Relaxed structures: CeHfO4

One point defect at a time was put into CeHfO4: O vacancy (4-fold site); Ce-on-Hf antisite. The perfect cell has 24 atoms. Its lattice was held, and the atoms relaxed.

CeHfO4 (C2/c), relaxed in PBEsol (VASP):
{"group": "C2/c", "cell": {"a": 7.114, "b": 10.823, "c": 5.177, "beta": 131.35}, "sites": [["Ce", "4e", 0, 0.1339, 0.25], ["Hf", "4e", 0, 0.3995, 0.75], ["O", "8f", 0.1779, 0.2783, 0.6772], ["O", "8f", 0.2407, 0.4771, 0.2325]]}

A neutral Ce-on-Hf antisite in CeHfO4 (C2/c), 24-atom cell, relaxed in PBEsol (VASP):
24
Lattice="-0.1433 -5.4114 -3.8861 -0.1433 5.4114 -3.8861 7.1143 0 -0.0123" pbc="T T T"
O 4.223 -0.238 -6.934
Ce 2.417 1.27 -6.805
O 0.611 -0.238 -6.677
O 2.249 -2.518 -4.994
O 5.788 2.957 -5.02
Ce 4.307 -1.413 -4.901
O 2.512 0.121 -4.851
Hf 0.726 -1.144 -4.804
O 6.05 0.241 -4.788
Ce 0.671 3.999 -4.824
O 6.304 -2.455 -4.717
O 2.728 2.893 -4.73
O 0.578 2.421 -3.178
O 4.251 -2.841 -3.142
O 0.732 -0.212 -2.982
Ce 6.117 -3.981 -2.925
O 4.389 -0.212 -2.856
Hf 6.117 1.151 -2.925
Ce 2.56 1.4 -2.919
O 0.87 -2.841 -2.697
O 4.543 2.421 -2.66
O 6.185 0.241 -1.063
Hf 4.394 -1.144 -1.034
O 2.609 0.121 -0.988
